Relaxed structures: TaGeC2

Films of TaGeC2 with (10-10) faces were cut to different thicknesses. Each has the bulk's composition, and bare surfaces. Indices refer to the conventional cell of the ordered crystal (P63mc). The in-plane lattice was held at the bulk's, and all atoms relaxed.

The (10-10) surface of TaGeC2 (P63mc), 5.6 Å film, relaxed in LDA:
16
Lattice="3.2509 0 0 0 11.2169 0 0 0 17.692" pbc="T T F"
Ge 0 0.627 7.115
C 1.625 5.439 7.073
C 0 2.535 7.188
Ta 1.625 9.526 7.275
Ge 0 6.355 7.525
C 0 8.372 7.583
Ta 1.625 3.557 7.835
C 1.625 0.021 8.3
C 0 5.63 9.392
Ta 0 9.165 9.857
C 1.625 2.763 10.109
Ge 1.625 0.747 10.167
Ta 0 3.918 10.417
C 1.625 8.143 10.504
Ge 1.625 6.236 10.577
C 0 11.048 10.619

The (10-10) surface of TaGeC2 (P63mc), 8.4 Å film, relaxed in LDA:
24
Lattice="3.2509 0 0 0 11.2169 0 0 0 20.5072" pbc="T T F"
Ge 0 0.408 6.713
C 0 2.273 6.984
Ta 1.625 9.429 7.234
C 1.625 5.301 7.337
Ta 1.625 3.294 7.628
C 0 8.325 7.804
Ge 0 6.212 7.869
C 1.625 10.847 8.524
C 1.625 3.089 9.717
C 0 6.005 9.835
Ta 0 9.612 9.824
Ge 1.625 1.071 9.877
Ge 1.625 6.68 10.63
C 0 0.396 10.672
Ta 0 4.004 10.683
C 1.625 8.697 10.79
C 1.625 5.238 11.984
Ge 0 0.603 12.639
C 0 2.716 12.703
Ta 1.625 8.902 12.879
C 1.625 10.91 13.171
Ta 1.625 3.821 13.273
C 0 7.881 13.523
Ge 0 6.017 13.794

The (10-10) surface of TaGeC2 (P63mc), 11.3 Å film, relaxed in LDA:
32
Lattice="3.2509 0 0 0 11.2169 0 0 0 23.3224" pbc="T T F"
Ge 0 0.427 6.742
C 0 2.368 6.678
Ta 1.625 3.324 7.392
Ta 1.625 9.327 7.412
C 1.625 5.347 7.478
C 1.625 0.009 7.97
Ge 0 6.166 8.104
C 0 8.293 8.062
C 1.625 2.842 9.467
Ge 1.625 0.878 9.651
C 0 5.806 10.095
Ta 0 9.273 10.061
Ta 0 3.711 10.34
C 0 0.161 10.506
Ge 1.625 6.42 10.975
C 1.625 8.515 11.055
Ge 0 0.811 12.348
C 0 2.906 12.268
C 1.625 5.769 12.816
Ta 1.625 9.319 12.983
C 1.625 0.197 13.227
Ta 1.625 3.664 13.262
Ge 0 6.486 13.671
C 0 8.45 13.855
Ge 1.625 0.557 15.218
C 1.625 2.684 15.26
C 0 5.618 15.353
C 0 10.956 15.844
Ta 0 3.718 15.91
Ta 0 8.932 15.93
Ge 1.625 6.036 16.581
C 1.625 7.977 16.645

The (10-10) surface of TaGeC2 (P63mc), 14.1 Å film, relaxed in LDA:
40
Lattice="3.2509 0 0 0 11.2169 0 0 0 26.1376" pbc="T T F"
C 0 2.371 6.646
Ge 0 0.421 6.707
Ta 1.625 3.316 7.372
Ta 1.625 9.304 7.404
C 1.625 5.337 7.6
C 1.625 0 7.908
C 0 8.284 8.075
Ge 0 6.184 8.206
C 1.625 2.769 9.421
Ge 1.625 0.823 9.61
Ta 0 9.199 10.083
Ta 0 3.707 10.229
C 0 5.838 10.202
C 0 0.077 10.446
Ge 1.625 6.409 11.104
C 1.625 8.496 11.116
C 0 2.841 12.111
Ge 0 0.731 12.268
C 1.625 5.742 12.942
Ta 1.625 3.623 13.082
Ta 1.625 9.231 13.056
C 1.625 0.134 13.195
Ge 0 6.339 13.87
C 0 8.45 14.027
Ge 1.625 0.801 15.034
C 1.625 2.887 15.021
C 0 5.686 15.692
C 0 0.23 15.936
Ta 0 9.316 15.909
Ta 0 3.591 16.054
Ge 1.625 6.432 16.527
C 1.625 8.377 16.716
Ge 0 0.575 17.932
C 0 2.675 18.062
C 1.625 5.608 18.23
C 1.625 10.945 18.538
Ta 1.625 3.696 18.734
Ta 1.625 8.925 18.766
Ge 0 6.029 19.43
C 0 7.979 19.491
